Computed properties of Hf2TaSn2Se10 (C2/m)

The starting structure is that of SnSe2 (P-3m1), with 2/5 of the Sn replaced by Hf and 1/5 of the Sn replaced by Ta in one ordered arrangement.

Structure relaxed by r2SCAN+D3(BJ) in our DFT code. Relaxed separately: rVV10 (our DFT code).

Computing times, on virtual CPUs of a shared AMD EPYC server
Method | k-points | One run
r2SCAN+D3(BJ) (our DFT code) | 8×8×2 | 1.8 min on 2 CPUs
r2SCAN+D3(BJ) (VASP) | 8×8×2 | not given
rVV10 (our DFT code) | 8×8×2 | 68 s on 2 CPUs
r2SCAN (our DFT code) | 8×8×2 | 84 s on 2 CPUs
mBEEF (VASP) | 8×8×2 | not given
One run is the wall time to compute the 15-atom cell from scratch, at fixed geometry with those k-points, plus any analysis of its bands, orbitals and charges, which differs between methods.

The density of states is a broadened average over interpolated bands, and can be 20% or more from the value at the Fermi level itself.

The crystal is monoclinic (C2/m). Its primitive cell in POSCAR format:
Hf2TaSn2Se10
1.0
0 -3.7203 0
-7.0267 1.8602 0.1464
0.5964 0 -14.6517
Se Sn Hf Ta
10 2 2 1
Direct
0.2283 0.4566 0.2835
0.5675 0.1349 0.1113
0.84 0.6799 0.077
0.16 0.3201 0.923
0.4325 0.8651 0.8887
0.7717 0.5434 0.7165
0.0346 0.0692 0.676
0.3675 0.7351 0.5152
0.6325 0.2649 0.4848
0.9654 0.9308 0.324
0.4007 0.8014 0.2049
0.5993 0.1986 0.7951
0.2067 0.4135 0.5996
0.7933 0.5865 0.4004
0 0 0

Property | Method and value
Formation energy (eV/atom) | r2SCAN+D3(BJ) gives −0.949, rVV10 gives −0.757
Volume per atom (Å³) | r2SCAN+D3(BJ) gives 25.51, rVV10 gives 26.25
Bulk modulus (GPa) | rVV10 gives 34
Density of states within 0.4 eV of E_F (states/eV per atom) | r2SCAN+D3(BJ) gives 0.17, rVV10 gives 0.29
Shear modulus (GPa) | rVV10 gives 19
Highest phonon at Γ (cm⁻¹) | rVV10 gives 210

It has no band gap in r2SCAN+D3(BJ), and the states at the Fermi level are mainly Ta d and Se p.

At 0 K, rVV10 finds it unstable, with imaginary vibration at the zone centre (down to 115i cm⁻¹).